Relaxed structures: TlGaSeTe

Films of TlGaSeTe with (100) faces were cut to different thicknesses. Each has the bulk's composition, and bare surfaces. The in-plane lattice was held at the bulk's, and all atoms relaxed.

TlGaSeTe (P4/mbm), relaxed in PBE (GPAW):
{"group": "P4/mbm", "cell": {"a": 8.44, "c": 6.731}, "sites": [["Ga", "4f", 0, 0.5, 0.2392], ["Se", "4g", 0.1574, 0.6574, 0], ["Te", "4h", 0.1701, 0.3299, 0.5], ["Tl", "4e", 0, 0, 0.2428]]}

The (100) surface of TlGaSeTe (P4/mbm), 4.2 Å film, relaxed in PBE (GPAW):
8
Lattice="8.4401 0 0 0 6.7311 0 0 0 15.8691" pbc="T T F"
Te 1.511 0.083 6.567
Se 7.081 3.449 6.641
Tl 4.22 1.816 7.935
Ga 0 1.852 7.935
Ga 0 5.045 7.935
Tl 4.22 5.081 7.935
Se 1.359 3.449 9.228
Te 6.929 0.083 9.302

The (100) surface of TlGaSeTe (P4/mbm), 8.5 Å film, relaxed in PBE (GPAW):
16
Lattice="8.4401 0 0 0 6.7311 0 0 0 20.0955" pbc="T T F"
Te 1.486 0.083 6.458
Se 7.122 3.449 6.594
Ga 0.034 1.844 7.823
Ga 0.034 5.053 7.823
Tl 4.149 1.81 8.193
Tl 4.149 5.087 8.193
Te 7.022 0.083 9.297
Se 1.324 3.449 9.261
Te 2.802 0.083 10.799
Se 5.544 3.449 10.834
Tl 8.369 1.81 11.903
Tl 8.369 5.087 11.903
Ga 4.254 1.844 12.273
Ga 4.254 5.053 12.273
Se 2.902 3.449 13.501
Te 5.706 0.083 13.638

The (100) surface of TlGaSeTe (P4/mbm), 12.7 Å film, relaxed in PBE (GPAW):
24
Lattice="8.4401 0 0 0 6.7311 0 0 0 24.3219" pbc="T T F"
Te 1.45 0.083 6.493
Se 7.112 3.449 6.684
Ga 0.041 1.84 7.908
Ga 0.041 5.057 7.908
Tl 4.211 1.802 8.114
Tl 4.211 5.095 8.114
Se 1.381 3.449 9.284
Te 7.035 0.083 9.385
Te 2.774 0.083 10.734
Se 5.527 3.449 10.808
Tl 0 1.823 12.161
Ga 4.22 1.839 12.161
Tl 0 5.074 12.161
Ga 4.22 5.059 12.161
Se 2.913 3.449 13.514
Te 5.666 0.083 13.587
Te 1.405 0.083 14.937
Se 7.059 3.449 15.038
Tl 4.229 1.802 16.208
Tl 4.229 5.095 16.208
Ga 8.399 1.84 16.414
Ga 8.399 5.057 16.414
Se 1.328 3.449 17.637
Te 6.99 0.083 17.829
